Crystal record: H4FeMnO4 (P2/m)

This crystal was built from H4FeNiO4 (P2/m; itself made from H2NiO2 by substitution) by replacing Ni by Mn.

Structure relaxed by rVV10 in our DFT code. Also run on that structure: the hybrid HSE06 (our DFT code), r2SCAN+rVV10 (our DFT code) and optB86b-vdW (VASP).

Computing times, on virtual CPUs of a shared Intel Xeon (Granite Rapids) server
Method | k-points | One run
rVV10 (our DFT code) | 7×9×5 | 95 s on 2 CPUs
optB86b-vdW (VASP) | 7×9×5 | not given
r2SCAN+rVV10 (our DFT code) | 7×9×5 | 3.5 min on 2 CPUs
HSE06 (our DFT code) | 4×5×3 | 9.2 min on 1 CPU
One run is the wall time to compute the 10-atom cell from scratch, at fixed geometry with those k-points, plus any analysis of its bands, orbitals and charges, which differs between methods.

The formation energy's elemental references include antiferromagnetic fcc Mn. Bulk H4FeMnO4 was computed with parallel spins. At its relaxed geometry under rVV10, the lower of two antiparallel starts ends about 25 meV per magnetic atom lower, so the moment, gap and stability given are not the ground state's. The geometry comes from the rVV10 functional, which tends to make lattice constants too large, by up to about 3%.

Property | Method and value
Band gap (eV) | rVV10 gives 0.24, HSE06 gives 2.48, r2SCAN+rVV10 gives 0.52, optB86b-vdW gives 0.08
Formation energy (eV/atom) | rVV10 gives −1.077
Spin moment per atom (μB) | rVV10 gives 0.90, HSE06 gives 0.90, r2SCAN+rVV10 gives 0.90, optB86b-vdW gives 0.90
Volume per atom (Å³) | rVV10 gives 8.77
Harmonic-mean electron mass (m_e) | r2SCAN+rVV10 gives 0.401

The rVV10 gap is so narrow that the bands may be crossed or inverted. Local-orbital LDA in the program SIESTA disagrees on the volume per atom, giving 7.55 Å³.

The crystal is monoclinic, P2/m (No. 10), with a = 4.584 Å, b = 3.318 Å, c = 5.766 Å, β = 90.0°. Its sites are H 2m (0.560, 0, 0.158), 2n (0.444, 1/2, 0.323); O 2m (0.773, 0, 0.163), 2n (0.231, 1/2, 0.328); Fe 1b (0, 1/2, 0); Mn 1c (0, 0, 1/2). Mn has 6 O at 2.20 to 2.21 Å; Fe has 6 O at 2.17 Å.